Trigonal Nb2MoW3 from first principles

Nb2MoW3 was modelled from NbMo2 (P-3m1; itself made from Mo by substitution) by replacing 75% of the Mo by W in an ordered pattern.

We optimised the atoms and lattice with plane-wave PBE in Quantum ESPRESSO, keeping the symmetry. For comparison we relaxed it with the machine-learned potential PET-MAD-S 1.6 and LDA (VASP).

Computing times, on virtual CPUs of a shared server
Method | k-points | One run
PBE (Quantum ESPRESSO) | 9×9×6 | 1.8 min on 6 CPUs
LDA (VASP) | 9×9×6 | not given
SCAN (VASP) | 9×9×6 | not given
PET-MAD-S 1.6 | n/a | 1.7 s on 1 CPU
One run is the wall time to compute the 6-atom cell from scratch, at fixed geometry with those k-points, plus any analysis of its bands, orbitals and charges, which differs between methods.

The density of states is a broadened average over interpolated bands, and can be 20% or more from the value at the Fermi level itself.

data_Nb2MoW3
_symmetry_space_group_name_H-M 'P3m1'
_symmetry_Int_Tables_number 156
_cell_length_a 4.548
_cell_length_b 4.548
_cell_length_c 5.559
_cell_angle_alpha 90
_cell_angle_beta 90
_cell_angle_gamma 120
loop_
_atom_site_label
_atom_site_fract_x
_atom_site_fract_y
_atom_site_fract_z
Nb1 0 0 0.0015
Nb2 0 0 0.5012
W1 0.6667 0.3333 0.331
W2 0.6667 0.3333 0.8303
Mo1 0.3333 0.6667 0.1678
W3 0.3333 0.6667 0.6681

Property | PBE | PET-MAD-S 1.6 | LDA
Formation energy (eV/atom) | −0.069 | −0.040 | −0.059
Volume per atom (Å³) | 16.59 | 16.57 | 15.92
Bulk modulus (GPa) | n/a | 185 | n/a
Density of states within 0.4 eV of E_F (states/eV per atom) | 0.52 | n/a | 0.50

It has no band gap in PBE, and the states at the Fermi level are mainly W d and Nb d.

At 0 K, PET-MAD-S 1.6 finds no imaginary vibration in a supercell of 48 atoms.